Relaxed structures: In4PAsSb2

One point defect at a time was put into In4PAsSb2: Sb vacancy (site 1 of 2); Sb vacancy (site 2 of 2). The perfect cell has 32 atoms. Its lattice was held, and the atoms relaxed.

A neutral Sb vacancy (site 1 of 2) in In4PAsSb2 (Pmm2), 32-atom cell, relaxed in PBEsol (VASP):
31
Lattice="8.8742 0 0 4.4371 -8.8734 0 -4.4371 0 -12.4342" pbc="T T T"
In -4.064 -0.002 -12.146
Sb 4.399 -6.728 -10.832
Sb -0.038 -2.149 -10.832
Sb -0.004 -6.544 -10.714
Sb 4.433 -2.332 -10.714
In 6.58 -6.62 -9.08
In 2.143 -2.257 -9.08
In 2.235 -6.674 -9.004
In 6.672 -2.203 -9.004
P 2.189 -0.002 -7.761
P 6.641 -4.452 -7.619
P 2.204 -4.425 -7.619
P -2.237 -0.002 -7.615
In 0.049 -0.002 -6.296
In 4.337 -0.002 -6.314
In 4.418 -4.429 -6.213
In 8.855 -4.448 -6.213
As 4.358 -6.699 -4.768
As 8.848 -6.706 -4.772
As -0.079 -2.177 -4.768
As 4.41 -2.17 -4.772
In 6.598 -6.54 -3.353
In 2.161 -2.337 -3.353
In 11.023 -7.293 -3.244
In 6.586 -1.583 -3.244
Sb 2.213 -4.748 -1.775
Sb 6.65 -4.128 -1.775
Sb 2.319 -0.002 -1.702
In 4.832 -0.002 -0.253
In 8.868 -4.488 -0.084
In 4.431 -4.389 -0.084

A neutral Sb vacancy (site 2 of 2) in In4PAsSb2 (Pmm2), 32-atom cell, spin-polarized, relaxed in PBEsol (VASP):
{"group": "Fmm2", "cell": {"a": 8.874, "b": 17.747, "c": 24.868}, "sites": [["As", "4a", 0, 0, 0.1785], ["As", "4a", 0, 0, 0.6832], ["As", "8c", 0, 0.2491, 0.1819], ["In", "8b", 0.25, 0.25, 0.0076], ["In", "8b", 0.25, 0.25, 0.2425], ["In", "8c", 0, 0.0857, 0.8842], ["In", "8c", 0, 0.1236, 0.6227], ["In", "8c", 0, 0.1259, 0.1206], ["In", "8c", 0, 0.1356, 0.3734], ["In", "8d", 0.2399, 0, 0.5122], ["In", "8d", 0.2425, 0, 0.241], ["P", "16e", 0.2492, 0.126, 0.5653], ["Sb", "4a", 0, 0, 0.4376], ["Sb", "8c", 0, 0.2317, 0.9397], ["Sb", "16e", 0.2393, 0.1236, 0.811]]}
